Computed properties of Hf2TiC3 (Immm)

This crystal was built from TiC (Fm-3m) by replacing 66.7% of the Ti by Hf in an ordered pattern.

How was it computed?
We optimised the atoms and lattice with plane-wave PBEsol in VASP, keeping the symmetry. For comparison we relaxed it with the machine-learned potential SevenNet-0.

Computing times, on virtual CPUs of a shared server
Method | k-points | One run
PBEsol (VASP) | 13×13×13 | 5 min on 1 CPU
SevenNet-0 | n/a | under 1 s on 1 CPU
One run is the wall time to compute the 6-atom cell from scratch, at fixed geometry with those k-points, plus any analysis of its bands, orbitals and charges, which differs between methods.

The formation energy's elemental references include diamond-cubic C. The plasma energy is the unscreened one, from the bands' slopes on the Fermi surface, which was sampled on a fine grid of its own, and not on the k-mesh. It is not the plasmon's energy, which is shifted by transitions between bands. Among metals that have been measured, Drude fits to optical data mostly come within 10% of such values for simple and noble metals. They are up to about 40% lower for transition metals and their compounds, and lower still for strongly correlated ones. The mean over directions is a root mean square. Spin-orbit coupling can matter with Hf: in tests on metals with 5d elements, it lowered the plasma energy by 5% typically and 17% at most. The product ρλ of resistivity and mean free path follows from the Fermi surface alone, which was sampled on a fine grid of its own, and not on the k-mesh. It assumes one mean free path λ for all electrons, and gives neither ρ nor λ by itself. The smaller it is, the less resistivity a thin film's or wire's surfaces add. As a guide to real films it is rough: among metals that have been measured, fits to resistivity against thickness match it for some, and are larger for most, at times tenfold. The mean over directions is a harmonic one. Spin-orbit coupling can matter with Hf: in tests on W and Pt, it raised ρλ by 10 to 25%.

What does the calculation predict?
Property | Method and value
Formation energy (eV/atom) | PBEsol gives −0.949, SevenNet-0 gives −0.925
Volume per atom (Å³) | PBEsol gives 11.50, SevenNet-0 gives 11.86
Drude plasma energy (mean over directions), in eV | PBEsol gives 3.49
Resistivity times mean free path, ρλ (mean over directions), in 10⁻¹⁶ Ω m² | PBEsol gives 26.0

It has no band gap in PBEsol, and the states at the Fermi level are mainly C p and Hf d.

What is known of its stability?
At 0 K, SevenNet-0 finds no imaginary vibration in a supercell of 24 atoms. Its PBEsol energy of mixing from TiC and HfC in the Fm-3m structure is +47 meV/atom.

Where are the atoms?
The crystal is orthorhombic (Immm). Its primitive cell in extended XYZ format, in Å:
6
Lattice="-2.2571 0 -2.2571 0 -4.5218 0 -4.5084 2.2609 2.2513" pbc="T T T"
C -4.47 0 2.213
C -2.294 0 0.036
C -4.51 -2.261 -0.004
Hf -4.506 -2.261 2.249
Hf -2.258 -2.261 0.001
Ti -4.51 0 -0.004